Relaxed structures: Sr2ScSbO6

In Sr2ScSbO6, every Sb atom was replaced by P, Ta or Bi. Each began in the structure of Sr2ScSbO6, and the atoms and the lattice relaxed within its symmetry.

Sr2ScPO6 (Fm-3m), relaxed in PBEsol:
{"group": "Fm-3m", "cell": {"a": 7.597}, "sites": [["O", "24e", 0, 0, 0.2724], ["P", "4b", 0, 0, 0.5], ["Sc", "4a", 0, 0, 0], ["Sr", "8c", 0.25, 0.25, 0.25]]}

Sr2ScBiO6 (I4/m), unstable to distortion according to a learned potential, relaxed in PBEsol:
{"group": "I4/m", "cell": {"a": 5.733, "c": 8.314}, "sites": [["Bi", "2b", 0, 0, 0.5], ["O", "4e", 0, 0, 0.2486], ["O", "8h", 0.1894, 0.3095, 0], ["Sc", "2a", 0, 0, 0], ["Sr", "4d", 0, 0.5, 0.25]]}

Sr2ScBiO6 (I4/m), unstable to distortion according to a learned potential, relaxed in r2SCAN+D3(BJ):
{"group": "I4/m", "cell": {"a": 5.734, "c": 8.312}, "sites": [["Bi", "2b", 0, 0, 0.5], ["O", "4e", 0, 0, 0.2496], ["O", "8h", 0.1923, 0.6927, 0.5], ["Sc", "2a", 0, 0, 0], ["Sr", "4d", 0, 0.5, 0.25]]}

Sr2ScPO6 (I4/mmm), held on the lattice of Sr2ScSbO6, relaxed in r2SCAN:
{"group": "I4/mmm", "cell": {"a": 5.662, "c": 8.126}, "sites": [["O", "4e", 0, 0, 0.2772], ["O", "8h", 0.2243, 0.2243, 0.5], ["P", "2b", 0, 0, 0.5], ["Sc", "2a", 0, 0, 0], ["Sr", "4d", 0, 0.5, 0.25]]}

Sr2ScPO6 (I4/mmm), held on the lattice of Sr2ScSbO6, relaxed in PBEsol:
{"group": "I4/mmm", "cell": {"a": 5.641, "c": 8.114}, "sites": [["O", "4e", 0, 0, 0.2768], ["O", "8h", 0.2251, 0.2251, 0.5], ["P", "2b", 0, 0, 0.5], ["Sc", "2a", 0, 0, 0], ["Sr", "4d", 0, 0.5, 0.25]]}
